Relaxed structures: BeCdSe2

In BeCdSe2, one Be atom in 8 was replaced by B, Mg or Ga. All runs used one cell of 32 atoms, in which the atoms and the lattice relaxed.

B substituting for Be in BeCdSe2 (I-42d), 1 in 8, relaxed in r2SCAN (VASP):
{"group": "I-4", "cell": {"a": 8.185, "c": 21.158}, "sites": [["B", "2d", 0, 0.5, 0.75], ["Be", "2a", 0, 0, 0], ["Be", "2b", 0, 0, 0.5], ["Be", "2c", 0, 0.5, 0.25], ["Be", "8g", 0.2423, 0.2486, 0.6265], ["Cd", "4e", 0, 0, 0.2464], ["Cd", "4f", 0, 0.5, 0.0036], ["Cd", "8g", 0.2481, 0.2506, 0.3743], ["Se", "8g", 0.0257, 0.7061, 0.8086], ["Se", "8g", 0.0272, 0.2219, 0.5619], ["Se", "8g", 0.0306, 0.7217, 0.3118], ["Se", "8g", 0.0332, 0.216, 0.0651]]}

B substituting for Be in BeCdSe2 (I-42d), 1 in 8, relaxed in PBEsol (VASP):
{"group": "I-4", "cell": {"a": 8.109, "c": 21.077}, "sites": [["B", "2d", 0, 0.5, 0.75], ["Be", "2a", 0, 0, 0], ["Be", "2b", 0, 0, 0.5], ["Be", "2c", 0, 0.5, 0.25], ["Be", "8g", 0.2421, 0.2496, 0.6266], ["Cd", "4e", 0, 0, 0.2468], ["Cd", "4f", 0, 0.5, 0.0039], ["Cd", "8g", 0.2475, 0.2503, 0.3746], ["Se", "8g", 0.0251, 0.7065, 0.8088], ["Se", "8g", 0.0274, 0.2223, 0.5617], ["Se", "8g", 0.0307, 0.7218, 0.3118], ["Se", "8g", 0.0333, 0.2156, 0.0653]]}

Mg substituting for Be in BeCdSe2 (I-42d), 1 in 8, relaxed in r2SCAN (VASP):
{"group": "I-4", "cell": {"a": 8.155, "c": 22.016}, "sites": [["Be", "2a", 0, 0, 0], ["Be", "2b", 0, 0, 0.5], ["Be", "2c", 0, 0.5, 0.25], ["Be", "8g", 0.2418, 0.2547, 0.122], ["Cd", "4e", 0, 0, 0.2512], ["Cd", "4f", 0, 0.5, 0.5057], ["Cd", "8g", 0.2438, 0.2537, 0.3778], ["Mg", "2d", 0, 0.5, 0.75], ["Se", "8g", 0.0276, 0.2269, 0.0585], ["Se", "8g", 0.0296, 0.7197, 0.3126], ["Se", "8g", 0.03, 0.7416, 0.8203], ["Se", "8g", 0.0308, 0.2167, 0.5634]]}

Mg substituting for Be in BeCdSe2 (I-42d), 1 in 8, relaxed in PBEsol (VASP):
{"group": "I-4", "cell": {"a": 8.083, "c": 21.939}, "sites": [["Be", "2a", 0, 0, 0], ["Be", "2b", 0, 0, 0.5], ["Be", "2c", 0, 0.5, 0.25], ["Be", "8g", 0.2414, 0.2558, 0.1218], ["Cd", "4e", 0, 0, 0.2511], ["Cd", "4f", 0, 0.5, 0.5061], ["Cd", "8g", 0.2436, 0.2537, 0.3778], ["Mg", "2d", 0, 0.5, 0.75], ["Se", "8g", 0.0273, 0.2274, 0.0583], ["Se", "8g", 0.0295, 0.7198, 0.3126], ["Se", "8g", 0.0304, 0.7429, 0.8209], ["Se", "8g", 0.0309, 0.2162, 0.5636]]}

Ga substituting for Be in BeCdSe2 (I-42d), 1 in 8, relaxed in r2SCAN (VASP):
{"group": "I-4", "cell": {"a": 8.178, "c": 22.002}, "sites": [["Be", "2a", 0, 0, 0], ["Be", "2b", 0, 0, 0.5], ["Be", "2c", 0, 0.5, 0.25], ["Be", "8g", 0.2428, 0.2558, 0.1219], ["Cd", "4e", 0, 0, 0.252], ["Cd", "4f", 0, 0.5, 0.5058], ["Cd", "8g", 0.2419, 0.2548, 0.3784], ["Ga", "2d", 0, 0.5, 0.75], ["Se", "8g", 0.0284, 0.7429, 0.8203], ["Se", "8g", 0.029, 0.2267, 0.0584], ["Se", "8g", 0.0302, 0.7193, 0.3126], ["Se", "8g", 0.0304, 0.2164, 0.5636]]}

Ga substituting for Be in BeCdSe2 (I-42d), 1 in 8, relaxed in PBEsol (VASP):
{"group": "I-4", "cell": {"a": 8.108, "c": 21.898}, "sites": [["Be", "2a", 0, 0, 0], ["Be", "2b", 0, 0, 0.5], ["Be", "2c", 0, 0.5, 0.25], ["Be", "8g", 0.2431, 0.2563, 0.122], ["Cd", "4e", 0, 0, 0.2522], ["Cd", "4f", 0, 0.5, 0.5057], ["Cd", "8g", 0.2418, 0.2547, 0.3785], ["Ga", "2d", 0, 0.5, 0.75], ["Se", "8g", 0.0283, 0.7428, 0.8202], ["Se", "8g", 0.0292, 0.2265, 0.0585], ["Se", "8g", 0.0301, 0.7193, 0.3125], ["Se", "8g", 0.0304, 0.2163, 0.5636]]}
